Relaxed structures: NaSnAs

In NaSnAs, every Na atom was replaced by K or Rb. Each began in the structure of NaSnAs, and the atoms and the lattice relaxed within its symmetry.

NaSnAs (P3m1), relaxed in LDA (GPAW):
{"group": "P3m1", "cell": {"a": 3.938, "c": 5.792}, "sites": [["As", "1c", "2/3", "1/3", 0.6724], ["Na", "1a", 0, 0, 0.0031], ["Sn", "1b", "1/3", "2/3", 0.4339]]}

NaSnAs (P3m1), relaxed in MS2 (GPAW):
{"group": "P3m1", "cell": {"a": 3.972, "c": 5.978}, "sites": [["As", "1c", "2/3", "1/3", 0.6683], ["Na", "1a", 0, 0, 0.0035], ["Sn", "1b", "1/3", "2/3", 0.4377]]}

NaSnAs (P3m1), relaxed in HSE06 (VASP):
{"group": "P3m1", "cell": {"a": 3.996, "c": 5.998}, "sites": [["As", "1c", "2/3", "1/3", 0.6694], ["Na", "1a", 0, 0, 0.9996], ["Sn", "1b", "1/3", "2/3", 0.4405]]}

KSnAs (P3m1), relaxed in PBEsol (Quantum ESPRESSO):
{"group": "P3m1", "cell": {"a": 4.096, "c": 6.397}, "sites": [["As", "1c", "2/3", "1/3", 0.656], ["K", "1a", 0, 0, 0.0063], ["Sn", "1b", "1/3", "2/3", 0.4472]]}

KSnAs (P3m1), relaxed in LDA (GPAW):
{"group": "P3m1", "cell": {"a": 4.049, "c": 6.243}, "sites": [["As", "1c", "2/3", "1/3", 0.6575], ["K", "1a", 0, 0, 0.0071], ["Sn", "1b", "1/3", "2/3", 0.4449]]}

KSnAs (P3m1), relaxed in HSE06 (VASP):
{"group": "P3m1", "cell": {"a": 4.113, "c": 6.544}, "sites": [["As", "1c", "2/3", "1/3", 0.6529], ["K", "1a", 0, 0, 0.0055], ["Sn", "1b", "1/3", "2/3", 0.4511]]}

RbSnAs (P3m1), relaxed in LDA (GPAW):
{"group": "P3m1", "cell": {"a": 4.1, "c": 6.476}, "sites": [["As", "1c", "2/3", "1/3", 0.6507], ["Rb", "1a", 0, 0, 0.0093], ["Sn", "1b", "1/3", "2/3", 0.4495]]}

RbSnAs (P3m1), relaxed in MS2 (GPAW):
{"group": "P3m1", "cell": {"a": 4.144, "c": 6.778}, "sites": [["As", "1c", "2/3", "1/3", 0.6464], ["Rb", "1a", 0, 0, 0.009], ["Sn", "1b", "1/3", "2/3", 0.4541]]}

RbSnAs (P3m1), relaxed in HSE06 (VASP):
{"group": "P3m1", "cell": {"a": 4.164, "c": 6.781}, "sites": [["As", "1c", "2/3", "1/3", 0.6472], ["Rb", "1a", 0, 0, 0.0071], ["Sn", "1b", "1/3", "2/3", 0.4552]]}
